BaSrNiF6 (Aea2)

The starting structure is that of BaSrPdF6 (Aea2), with Pd replaced by Ni.

Method
VASP relaxed the atoms and the lattice in PBE+U, with PBE PAW potentials (F, Ni_pv, Sr_sv, Ba_sv_GW), a 520 eV cutoff, Gaussian smearing of 0.05 eV, U = 6.2 eV on Ni d and 4×4×4 k-points along the computed cell's own vectors. r2SCAN was run once at that geometry, with no U, from the same starting spins. The spins are collinear and spin–orbit coupling is left out, so no moment has an orbital part. An atom's moment is the part within a sphere round it, so the atoms' moments needn't add up to the cell's. In a test, such moments on V to Ni lay typically 0.2 to 0.4 μB from measured ordered moments. In a test, a search of spin orders like the one below ended with antiparallel spins for three in four known antiferromagnets, and with parallel ones for seven in eight ferromagnets.

Computing times, on virtual CPUs of a shared Intel Xeon server
Method | k-points | Work | Runs | Total CPU time
PBE+U (VASP) | 4×4×4 | 1 cell of 18 atoms, relaxed | 4 | 6.7 h
r2SCAN (VASP) | 4×4×4 | 1 cell of 18 atoms, fixed geometry | 1 | 3.1 h
A total includes any relaxation, mostly from another method's geometry, and further runs for band edges, spin states, other properties or references, whose cells and meshes can differ.

A machine-learned potential finds that the relaxed structure, once disturbed, distorts and gains about 36 meV per atom or more. The PBE+U formation energy is against the pure elements, each relaxed by the same method but with no U on Ni. It includes the fitted corrections of Wang et al. (2021) that the Materials Project uses: −0.462 eV for each F and −2.541 eV for each Ni. In a test on known compounds, such values lay typically 0.05 eV per atom from measured enthalpies, and over 0.18 in one case of ten. It doesn't show whether the crystal is stable against other compounds.

Structure
The crystal is orthorhombic (Aea2). Its 18-atom cell in JSON:
{"lattice_angstrom": [[5.958, 0.0, 0.0], [0.0, 2.9817, 8.5104], [0.0, -2.9817, 8.5104]], "species": ["F", "F", "F", "F", "F", "F", "F", "F", "F", "F", "F", "F", "Ni", "Ni", "Sr", "Sr", "Ba", "Ba"], "fractional": [[0.7516, 0.4997, 0.0135], [0.2484, 0.0135, 0.4997], [0.2516, 0.5135, 0.9997], [0.7484, 0.9997, 0.5135], [0.6601, 0.9168, 0.236], [0.3399, 0.236, 0.9168], [0.1601, 0.736, 0.4168], [0.8399, 0.4168, 0.736], [0.335, 0.0822, 0.7533], [0.665, 0.7533, 0.0822], [0.835, 0.2533, 0.5822], [0.165, 0.5822, 0.2533], [0.5, 0.9959, 0.9959], [0.0, 0.4959, 0.4959], [0.5, 0.3407, 0.3407], [0.0, 0.8407, 0.8407], [0.5, 0.6619, 0.6619], [0.0, 0.1619, 0.1619]]}

Spin moments in μB, in the same order of atoms:
PBE+U: 0.00 0.00 0.00 0.00 0.05 0.05 0.05 0.05 0.05 0.05 0.05 0.05 1.81 1.81 0.00 0.00 0.00 0.00
r2SCAN: 0.00 0.00 0.00 0.00 0.04 0.04 0.04 0.04 0.04 0.04 0.04 0.04 1.75 1.75 0.00 0.00 0.00 0.00

Results
Property | Method and value
Net spin moment of the 18-atom cell | PBE+U gives 4.00 μB, r2SCAN gives 4.00 μB
Formation energy | PBE+U gives −3.449 eV/atom
Volume | PBE+U gives 16.80 Å³ per atom

In PBE+U the state given has parallel spins, and a gap at the computed k-points. Its spins started with sizes of 3 μB on Ni. The crystal was first relaxed from a start with parallel spins, and one other pattern of signs was then tried at that geometry. The first state is the one given. The other had antiparallel spins that cancel, and lay within 1 meV per atom of Ni of it, above or below. So small a difference leaves the true order open. The relaxation kept the symmetry of the atoms and their starting spins. Any distortions of under 0.02 Å were then averaged out.